Computed properties of Ge2Sc2STe4 (Cm)

This crystal was modelled from Ge2Sb2STe4 (Cm; itself made from Ge2Sb2Te5 by substitution) by replacing Sb by Bi, then replacing Bi by Sc.

How was it computed?
VASP relaxed the cell in PBE, with PBE PAW potentials (S, Sc_sv, Ge_d, Te), a 500 eV cutoff, Gaussian smearing of 0.02 eV. A copy was also relaxed with the machine-learned potential PET-OMat-S.

Computing times, on virtual CPUs of a shared server
Method | k-points | One run
PBE (VASP) | 5×5×4 | 3.8 min on 4 CPUs
PET-OMat-S | n/a | under 1 s on 1 CPU
One run is the wall time to compute the 9-atom cell from scratch, at fixed geometry with those k-points, plus any analysis of its bands, orbitals and charges, which differs between methods.

A machine-learned potential finds that this structure, once disturbed, distorts and gains at least 9 meV per atom. Spin-orbit coupling is left out of the properties listed below, though the crystal holds Te. The formation energy's elemental references include the S8 molecule.

Where are the atoms?
The crystal is monoclinic (Cm). Its primitive cell in extended XYZ format, in Å:
9
Lattice="6.5409 -2.9272 0.086 6.5409 2.9272 0.086 -6.45 0 6.4326" pbc="T T T"
S 0.159 0 0.078
Ge 6.384 0 0.143
Ge 2.411 0 1.186
Sc -1.154 0 2.404
Sc 7.923 0 4.194
Te 1.355 0 3.88
Te -2.471 0 5.065
Te 9.183 0 1.538
Te 5.281 0 2.748

Sc has 1 S at 2.67 to 2.73 and 5 Te at 2.88 to 3.01 Å.

What is known of its stability?
At 0 K, PET-OMat-S finds it unstable, with imaginary vibration at the zone centre (down to 110i cm⁻¹).

What does the calculation predict?
Method | Band gap (eV) | Formation energy (eV/atom) | Volume per atom (Å³)
PBE | 0.61 | −0.716 | 27.73
PET-OMat-S | n/a | −0.722 | 27.78

In PBE the gap is direct; the conduction edge is mainly Sc d.